Relaxed structures: BeNaAgSiSe4

The Be and Si atoms of BeNaAgSiSe4 were arranged in different patterns on the sites that they share. All patterns used one cell of 24 atoms with 6 of these sites, and the atoms and the lattice relaxed.

BeNaAgSiSe4 (I-4), I-4 order with 100% unlike pairs, relaxed in HSE06 (VASP):
{"group": "I-4", "cell": {"a": 6.123, "c": 9.828}, "sites": [["Ag", "2c", 0, 0.5, 0.25], ["Be", "2b", 0, 0, 0.5], ["Na", "2a", 0, 0, 0], ["Se", "8g", 0.182, 0.7561, 0.6244], ["Si", "2d", 0, 0.5, 0.75]]}

BeNaAgSiSe4 (I-4), I-4 order with 100% unlike pairs, relaxed in PBEsol (VASP):
{"group": "I-4", "cell": {"a": 6.084, "c": 9.725}, "sites": [["Ag", "2c", 0, 0.5, 0.25], ["Be", "2b", 0, 0, 0.5], ["Na", "2a", 0, 0, 0], ["Se", "8g", 0.1875, 0.7606, 0.6249], ["Si", "2d", 0, 0.5, 0.75]]}

BeNaAgSiSe4 (I-4), I-4 order with 100% unlike pairs, relaxed in r2SCAN (VASP):
{"group": "I-4", "cell": {"a": 6.142, "c": 9.723}, "sites": [["Ag", "2c", 0, 0.5, 0.25], ["Be", "2b", 0, 0, 0.5], ["Na", "2a", 0, 0, 0], ["Se", "8g", 0.1842, 0.7563, 0.6243], ["Si", "2d", 0, 0.5, 0.75]]}

BeNaAgSiSe4 (C2), relaxed in PBEsol (VASP):
{"group": "C2", "cell": {"a": 8.603, "b": 28.381, "c": 6.129, "beta": 133.87}, "sites": [["Ag", "2b", 0, 0.2536, 0.5], ["Ag", "2b", 0, 0.576, 0.5], ["Ag", "2b", 0, 0.9198, 0.5], ["Be", "2a", 0, 0.5029, 0], ["Be", "2a", 0, 0.8361, 0], ["Be", "2b", 0, 0.0805, 0.5], ["Na", "2a", 0, 0.0055, 0], ["Na", "2a", 0, 0.336, 0], ["Na", "2a", 0, 0.6383, 0], ["Se", "4c", 0.1808, 0.1229, 0.4181], ["Se", "4c", 0.1871, 0.7934, 0.426], ["Se", "4c", 0.1889, 0.4601, 0.4264], ["Se", "4c", 0.2383, 0.5458, 0.0629], ["Se", "4c", 0.2427, 0.8762, 0.0567], ["Se", "4c", 0.2484, 0.7094, 0.9555], ["Si", "2a", 0, 0.1656, 0], ["Si", "2b", 0, 0.4185, 0.5], ["Si", "2b", 0, 0.7515, 0.5]]}

BeNaAgSiSe4 (C2), relaxed in r2SCAN (VASP):
{"group": "C2", "cell": {"a": 8.683, "b": 28.42, "c": 6.199, "beta": 134.0}, "sites": [["Ag", "2b", 0, 0.2537, 0.5], ["Ag", "2b", 0, 0.5748, 0.5], ["Ag", "2b", 0, 0.9204, 0.5], ["Be", "2a", 0, 0.5034, 0], ["Be", "2a", 0, 0.8361, 0], ["Be", "2b", 0, 0.0811, 0.5], ["Na", "2a", 0, 0.0054, 0], ["Na", "2a", 0, 0.3368, 0], ["Na", "2a", 0, 0.6339, 0], ["Se", "4c", 0.1771, 0.1252, 0.4161], ["Se", "4c", 0.1843, 0.7933, 0.4283], ["Se", "4c", 0.1855, 0.4601, 0.4273], ["Se", "4c", 0.2415, 0.5457, 0.0682], ["Se", "4c", 0.2452, 0.709, 0.9478], ["Se", "4c", 0.2467, 0.8758, 0.0649], ["Si", "2a", 0, 0.1664, 0], ["Si", "2b", 0, 0.4184, 0.5], ["Si", "2b", 0, 0.7514, 0.5]]}

BeNaAgSiSe4 (I-4), I-4 order with 33% unlike pairs, relaxed in HSE06 (VASP):
{"group": "I-4", "cell": {"a": 6.303, "c": 28.153}, "sites": [["Ag", "2b", 0, 0, 0.5], ["Ag", "4e", 0, 0, 0.1822], ["Be", "2c", 0, 0.5, 0.25], ["Be", "4e", 0, 0, 0.3298], ["Na", "2d", 0, 0.5, 0.75], ["Na", "4f", 0, 0.5, 0.126], ["Se", "8g", 0.17, 0.2533, 0.6238], ["Se", "8g", 0.172, 0.2586, 0.2939], ["Se", "8g", 0.1964, 0.2459, 0.9581], ["Si", "2a", 0, 0, 0], ["Si", "4f", 0, 0.5, 0.5844]]}

BeNaAgSiSe4 (I-4), I-4 order with 33% unlike pairs, relaxed in PBEsol (VASP):
{"group": "I-4", "cell": {"a": 6.272, "c": 27.547}, "sites": [["Ag", "2d", 0, 0.5, 0.75], ["Ag", "4f", 0, 0.5, 0.0701], ["Be", "2b", 0, 0, 0.5], ["Be", "4f", 0, 0.5, 0.5791], ["Na", "2a", 0, 0, 0], ["Na", "4e", 0, 0, 0.369], ["Se", "8g", 0.176, 0.7629, 0.5442], ["Se", "8g", 0.1785, 0.7598, 0.8779], ["Se", "8g", 0.2048, 0.7494, 0.2078], ["Si", "2c", 0, 0.5, 0.25], ["Si", "4e", 0, 0, 0.1641]]}

BeNaAgSiSe4 (I-4), I-4 order with 33% unlike pairs, relaxed in r2SCAN (VASP):
{"group": "I-4", "cell": {"a": 6.316, "c": 27.819}, "sites": [["Ag", "2b", 0, 0, 0.5], ["Ag", "4e", 0, 0, 0.182], ["Be", "2c", 0, 0.5, 0.25], ["Be", "4e", 0, 0, 0.3298], ["Na", "2d", 0, 0.5, 0.75], ["Na", "4f", 0, 0.5, 0.1242], ["Se", "8g", 0.1738, 0.2557, 0.6244], ["Se", "8g", 0.1741, 0.2589, 0.294], ["Se", "8g", 0.1997, 0.246, 0.958], ["Si", "2a", 0, 0, 0], ["Si", "4f", 0, 0.5, 0.5847]]}
